Tetragonal Ca2Cd3As3 from first principles

This crystal was built from Ca2In3As3 (P4mm; itself made from CaSn3 by substitution) by replacing In by Cd.

The geometry is from PBEsol (420 eV cutoff) under symmetry constraints. Values from the machine-learned potential SevenNet-0 and r2SCAN follow a separate relaxation.

Computing times, on virtual CPUs of a shared Intel Xeon (Granite Rapids) server
Method | k-points | One run
PBEsol | 9×9×4 | 39 s on 1 CPU
r2SCAN | 9×9×4 | 2.8 min on 1 CPU
SevenNet-0 | n/a | under 1 s on 1 CPU
One run is the wall time to compute the 8-atom cell from scratch, at fixed geometry with those k-points, plus any analysis of its bands, orbitals and charges, which differs between methods.

A machine-learned potential finds that this structure, once disturbed, distorts and gains at least 26 meV per atom. The density of states is a broadened average over interpolated bands, and can be 20% or more from the value at the Fermi level itself.

The crystal is tetragonal (P4mm). Its primitive cell in extended XYZ format, in Å:
8
Lattice="2.9622 0 2.9622 2.9622 0 -2.9622 0 10.0844 0" pbc="T T T"
Ca 0 9.687 0
Ca 0 5.427 0
As 2.962 0.631 0
As 1.481 7.478 1.481
As 1.481 7.478 -1.481
Cd 1.481 2.512 1.481
Cd 1.481 2.512 -1.481
Cd 2.962 4.613 0

At 0 K, SevenNet-0 finds it unstable, with imaginary vibration at the zone centre (down to 118i cm⁻¹).

Method | Formation energy (eV/atom) | Volume per atom (Å³) | Density of states at E_F (states/eV per atom)
PBEsol | −0.425 | 22.12 | 0.36
SevenNet-0 | −0.441 | 23.83 | n/a
r2SCAN | −0.479 | 23.30 | 0.32

It has no band gap in PBEsol. With 11×11×5 k-points in place of 9×9×4, PBEsol gives a density of states at E_F of 0.30 states/eV per atom.